Li16TaNbP8O (R3)

This crystal was built from Li16Ta2N8O (R-3) by replacing N by P, then replacing 50% of the Ta by Nb in an ordered pattern.

How was it computed?
VASP relaxed the cell in PBEsol, with PBE PAW potentials (Li_sv, O, P, Nb_sv, Ta_pv), a 520 eV cutoff, Gaussian smearing of 0.02 eV. That geometry also served for the hybrid HSE06@PBE (GPAW).

Computing times, on virtual CPUs of a shared server
Method | k-points | One run
PBEsol (VASP) | 3×3×3 | not given
HSE06@PBE (GPAW) | 2×2×2 | 2.6 min on 6 CPUs
One run is the wall time to compute the 27-atom cell from scratch, at fixed geometry with those k-points, plus any analysis of its bands, orbitals and charges, which differs between methods.

The HSE06@PBE k-mesh misses a band edge, which was reached by a step of 0.11 eV along the PBEsol bands. The formation energy's elemental references include orthorhombic P.

Where are the atoms?
Trigonal, R3 (No. 146, hexagonal axes), with a = 7.012 Å, c = 29.846 Å
Li 3a (0, 0, 0.4128), 3a (0, 0, 0.5872), 3a (0, 0, 0.0698), 3a (0, 0, 0.9302), 9b (0.0054, 0.3046, 0.0223), 9b (0.6613, 0.0287, 0.3110), 9b (0.3085, 0.3231, 0.1394), 9b (0.3580, 0.0104, 0.1940)
P 9b (0.3192, 0.3191, 0.2258), 3a (0, 0, 0.3304), 3a (0, 0, 0.6696), 9b (0.3474, 0.0143, 0.1075)
O 3a (0, 0, 0)
Nb 3a (0, 0, 0.2515)
Ta 3a (0, 0, 0.7486)

What is known of its stability?
At 0 K, the machine-learned potential MACE-MPA-0 finds no imaginary vibration at the zone centre.

What does the calculation predict?
Property | Method and value
Band gap (eV) | PBEsol gives 1.78, HSE06@PBE gives 2.49
Formation energy (eV/atom) | PBEsol gives −0.819
Volume per atom (Å³) | PBEsol gives 15.69

In PBEsol the gap is indirect; the valence edge is mainly P p. mBJ in the program VASP has no result, as it failed a test of convergence.